Crystal record: Y2Pt2Au (Immm)

This crystal was modelled from Y2Pt2Cu (Immm) by replacing Cu by Au.

How was it computed?
The geometry is from r2SCAN (500 eV cutoff) under symmetry constraints. Values from the hybrid HSE06 follow a separate relaxation.

Computing times, on virtual CPUs of a shared AMD EPYC server
Method | k-points | One run
r2SCAN | 11×11×11 | 93 s on 1 CPU
r2SCAN+rVV10 | 11×11×11 | 54 s on 1 CPU
HSE06 | 9×9×9 | 39 s on 8 CPUs
One run is the wall time to compute the 5-atom cell from scratch, at fixed geometry with those k-points, plus any analysis of its bands, orbitals and charges, which differs between methods.

The plasma energy is the unscreened one, from the bands' slopes on the Fermi surface, which was sampled on a fine grid of its own, and not on the k-mesh. It is not the plasmon's energy, which is shifted by transitions between bands. Among metals that have been measured, Drude fits to optical data mostly come within 10% of such values for simple and noble metals. They are up to about 40% lower for transition metals and their compounds, and lower still for strongly correlated ones. The mean over directions is a root mean square. Spin-orbit coupling can matter with Au and Pt: in tests on metals with 5d elements, it lowered the plasma energy by 5% typically and 17% at most. The resistivity is only the part that phonons cause in a perfect, ordered crystal, by the Boltzmann equation with harmonic phonons and no thermal expansion. In tests, half of 74 compounds measured 1.1 to 2 times r2SCAN's value, or 1.2 to 2.1 times PBEsol's, in part from their defects. A quarter measured more, carbides often several times as much, and a few about a third less than was computed. Spin-orbit coupling is left out, and can matter with Au or Pt: in tests with Ta, W, Re, Ir and Pt, leaving it out put the resistivity 4 to 36% low. The mean over directions is the inverse of the mean conductivity, and is near a polycrystal's value. HSE06 tends to make a metal's bands too wide and its moments too large, so a GGA is often nearer to measurement.

Where are the atoms?
The crystal is orthorhombic (Immm). Its primitive cell in fractional coordinates:
a, b, c = 5.506, 5.506, 5.506 Å; α, β, γ = 135.62°, 107.5°, 89.12°
Au 0 0.5 0.5
Y 0.2832 0.2832 0
Y 0.7168 0.7168 0
Pt 0.295 0 0.295
Pt 0.705 0 0.705

What is known of its stability?
At 0 K, r2SCAN finds no imaginary vibration in a supercell of 320 atoms.

What does the calculation predict?
Property | Method and value
Formation energy (eV/atom) | r2SCAN gives −1.164, HSE06 gives −1.189
Volume per atom (Å³) | r2SCAN gives 21.25, HSE06 gives 21.27
Resistivity from phonons at 300 K (mean over directions), in μΩ cm | r2SCAN gives 21.1
Drude plasma energy (mean over directions), in eV | r2SCAN gives 3.80

It has no band gap in r2SCAN. It has none in HSE06 either.